Relaxed structures: LiZnPS4

In LiZnPS4, one P atom in 5 was replaced by Si, Ge or Sn. All runs used one cell of 35 atoms, in which the atoms and the lattice relaxed.

LiZnPS4 (I-4), relaxed in r2SCAN (VASP):
{"group": "I-4", "cell": {"a": 5.76, "c": 8.971}, "sites": [["Li", "2b", 0, 0, 0.5], ["P", "2c", 0, 0.5, 0.25], ["S", "8g", 0.2096, 0.7232, 0.1344], ["Zn", "2a", 0, 0, 0]]}

Si substituting for P in LiZnPS4 (I-4), 1 in 5, spin-polarized, relaxed in r2SCAN (VASP):
{"group": "I-4", "cell": {"a": 12.832, "c": 9.086}, "sites": [["Li", "2d", 0, 0.5, 0.75], ["Li", "8g", 0.099, 0.7986, 0.2484], ["P", "8g", 0.101, 0.3011, 0.9979], ["S", "8g", 0.0277, 0.6512, 0.1129], ["S", "8g", 0.0477, 0.1312, 0.3763], ["S", "8g", 0.0527, 0.1725, 0.8837], ["S", "8g", 0.0708, 0.6481, 0.6184], ["S", "8g", 0.231, 0.254, 0.1102], ["Si", "2b", 0, 0, 0.5], ["Zn", "2c", 0, 0.5, 0.25], ["Zn", "8g", 0.1029, 0.8008, 0.7521]]}

Si substituting for P in LiZnPS4 (I-4), 1 in 5, spin-polarized, relaxed in PBEsol (VASP) (doubtful):
{"group": "I-4", "cell": {"a": 12.752, "c": 8.981}, "sites": [["Li", "2d", 0, 0.5, 0.75], ["Li", "8g", 0.0987, 0.7988, 0.2498], ["P", "8g", 0.1007, 0.3006, 0.9975], ["S", "8g", 0.0303, 0.6506, 0.1116], ["S", "8g", 0.0487, 0.135, 0.3805], ["S", "8g", 0.0517, 0.1699, 0.8841], ["S", "8g", 0.0693, 0.6487, 0.6182], ["S", "8g", 0.2327, 0.2528, 0.109], ["Si", "2b", 0, 0, 0.5], ["Zn", "2c", 0, 0.5, 0.25], ["Zn", "8g", 0.1031, 0.802, 0.7507]]}

Ge substituting for P in LiZnPS4 (I-4), 1 in 5, spin-polarized, relaxed in r2SCAN (VASP):
{"group": "I-4", "cell": {"a": 12.836, "c": 9.136}, "sites": [["Ge", "2b", 0, 0, 0.5], ["Li", "2d", 0, 0.5, 0.75], ["Li", "8g", 0.0996, 0.7985, 0.2447], ["P", "8g", 0.1013, 0.3018, 0.997], ["S", "8g", 0.0273, 0.6503, 0.1116], ["S", "8g", 0.0491, 0.1371, 0.3721], ["S", "8g", 0.0522, 0.173, 0.8845], ["S", "8g", 0.0711, 0.6483, 0.6206], ["S", "8g", 0.2317, 0.2552, 0.1081], ["Zn", "2c", 0, 0.5, 0.25], ["Zn", "8g", 0.1042, 0.8007, 0.7546]]}

Ge substituting for P in LiZnPS4 (I-4), 1 in 5, spin-polarized, relaxed in PBEsol (VASP) (doubtful):
{"group": "I-4", "cell": {"a": 12.751, "c": 9.035}, "sites": [["Ge", "2b", 0, 0, 0.5], ["Li", "2d", 0, 0.5, 0.75], ["Li", "8g", 0.0992, 0.7978, 0.2459], ["P", "8g", 0.101, 0.3013, 0.9964], ["S", "8g", 0.0298, 0.6495, 0.1099], ["S", "8g", 0.05, 0.1407, 0.376], ["S", "8g", 0.0514, 0.1703, 0.8845], ["S", "8g", 0.0695, 0.649, 0.6205], ["S", "8g", 0.2335, 0.254, 0.1067], ["Zn", "2c", 0, 0.5, 0.25], ["Zn", "8g", 0.1044, 0.8018, 0.7535]]}

Sn substituting for P in LiZnPS4 (I-4), 1 in 5, spin-polarized, relaxed in r2SCAN (VASP):
{"group": "I-4", "cell": {"a": 12.81, "c": 9.282}, "sites": [["Li", "2d", 0, 0.5, 0.75], ["Li", "8g", 0.0996, 0.7944, 0.2383], ["P", "8g", 0.102, 0.3033, 0.9939], ["S", "8g", 0.0268, 0.6473, 0.1061], ["S", "8g", 0.0521, 0.1487, 0.3635], ["S", "8g", 0.0522, 0.1737, 0.8844], ["S", "8g", 0.0711, 0.6494, 0.6255], ["S", "8g", 0.2334, 0.258, 0.1029], ["Sn", "2b", 0, 0, 0.5], ["Zn", "2c", 0, 0.5, 0.25], ["Zn", "8g", 0.1072, 0.8003, 0.7607]]}

Sn substituting for P in LiZnPS4 (I-4), 1 in 5, spin-polarized, relaxed in PBEsol (VASP):
{"group": "I-4", "cell": {"a": 12.719, "c": 9.176}, "sites": [["Li", "2d", 0, 0.5, 0.75], ["Li", "8g", 0.0995, 0.7953, 0.2381], ["P", "8g", 0.1016, 0.303, 0.9938], ["S", "8g", 0.0295, 0.6467, 0.1052], ["S", "8g", 0.0508, 0.1712, 0.8853], ["S", "8g", 0.053, 0.1524, 0.3669], ["S", "8g", 0.0694, 0.65, 0.6254], ["S", "8g", 0.2355, 0.2572, 0.1016], ["Sn", "2b", 0, 0, 0.5], ["Zn", "2c", 0, 0.5, 0.25], ["Zn", "8g", 0.1077, 0.801, 0.7602]]}
